Relaxed structures: LaBi2

In LaBi2, every La atom was replaced by Y or Pr. Each began in the structure of LaBi2, and the atoms and the lattice relaxed within its symmetry.

LaBi2 (Cmce), relaxed in PBE (VASP):
{"group": "Cmce", "cell": {"a": 6.588, "b": 6.494, "c": 18.843}, "sites": [["Bi", "8e", 0.25, 0.1312, 0.75], ["Bi", "8f", 0, 0.1342, 0.0676], ["La", "8f", 0, 0.139, 0.3936]]}

YBi2 (Cmce), held on the lattice of LaBi2, relaxed in PBE (VASP):
{"group": "Cmce", "cell": {"a": 6.587, "b": 6.494, "c": 18.847}, "sites": [["Bi", "8e", 0.25, 0.1276, 0.75], ["Bi", "8f", 0, 0.1448, 0.0674], ["Y", "8f", 0, 0.1561, 0.3932]]}
